La2Pd2Cu (Cmmm)

This crystal was modelled from La2Ni2Ag (Cmmm) by replacing Ni by Pd, then replacing Ag by Cu.

How was it computed?
The geometry is from r2SCAN (VASP, 500 eV cutoff) under symmetry constraints. Values from PBEsol (VASP) and the machine-learned potential PET-OMat-S follow a separate relaxation.

Computing times, on virtual CPUs of a shared Intel Xeon server
Method | k-points | One run
r2SCAN (VASP) | 10×10×11 | 3.4 min on 16 CPUs
PBEsol (VASP) | 10×10×11 | 1.9 min on 6 CPUs
PET-OMat-S | n/a | under 1 s on 1 CPU
One run is the wall time to compute the 5-atom cell from scratch, at fixed geometry with those k-points, plus any analysis of its bands, orbitals and charges, which differs between methods.

The density of states is a broadened average over interpolated bands, and can be 20% or more from the value at the Fermi level itself. The k-mesh alone can make changes of about 3% in the density of states, so its trend here is hardly resolved.

Where are the atoms?
The crystal is orthorhombic, Cmmm (No. 65), with a = 4.159 Å, b = 14.349 Å, c = 3.899 Å. Its sites are Pd 4j (0, 0.3159, 1/2); Cu 2c (0, 1/2, 1/2); La 4i (0, 0.1259, 0).

What is known of its stability?
At 0 K, PET-OMat-S finds almost no stiffness against one strain.

What does the calculation predict?
Property | Method and value
Formation energy (eV/atom) | r2SCAN gives −0.615, PBEsol gives −0.543, PET-OMat-S gives −0.599
Volume per atom (Å³) | r2SCAN gives 23.27, PBEsol gives 22.35, PET-OMat-S gives 23.54
Density of states within 0.4 eV of E_F (states/eV per atom) | r2SCAN gives 0.67, PBEsol gives 0.70

It has no band gap in r2SCAN. r2SCAN in the program GPAW has no result, as it didn't converge within the allowed steps.